Computed properties of Ag2Cu2PI (P4mm)

This crystal was derived from Ag2Cu2PCl (P4mm; itself made from AgCuSe by substitution) by replacing Cl by I.

How was it computed?
LDA: plane-wave DFT, gave the structure
r2SCAN: meta-GGA DFT, relaxed for itself

Computing times, on virtual CPUs of a shared Intel Xeon (Granite Rapids) server
Method | k-points | One run
LDA | 9×9×6 | 1.7 min on 1 CPU
r2SCAN | 9×9×6 | 2.2 min on 1 CPU
One run is the wall time to compute the 6-atom cell from scratch, at fixed geometry with those k-points, plus any analysis of its bands, orbitals and charges, which differs between methods.

An atom moved by 0.9 Å as the cell relaxed, so its bonds may not be those that it was built with. The cell's proportions changed by 30% as it relaxed. A machine-learned potential finds that this structure, once disturbed, distorts and gains at least 23 meV per atom. The density of states is a broadened average over interpolated bands, and can be 20% or more from the value at the Fermi level itself. The formation energy's elemental references include the I2 molecule and orthorhombic P.

Where are the atoms?
The crystal is tetragonal (P4mm). Its primitive cell in fractional coordinates:
a, b, c = 3.952, 3.952, 7.361 Å; α, β, γ = 90°, 90°, 90°
P 0.5 0.5 0.8152
I 0 0 0.3572
Cu 0.5 0 0.9546
Cu 0 0.5 0.9546
Ag 0 0 0.7237
Ag 0.5 0.5 0.1978

What does the calculation predict?
Formation energy (eV/atom): LDA gives 0.014, r2SCAN gives −0.017
Volume per atom (Å³): LDA gives 19.16, r2SCAN gives 21.55
Density of states at E_F (states/eV per atom): LDA gives 0.13, r2SCAN gives 0.13

It has no band gap in LDA. The machine-learned potential SevenNet-0 has no result, as it relaxes the parent to another structure.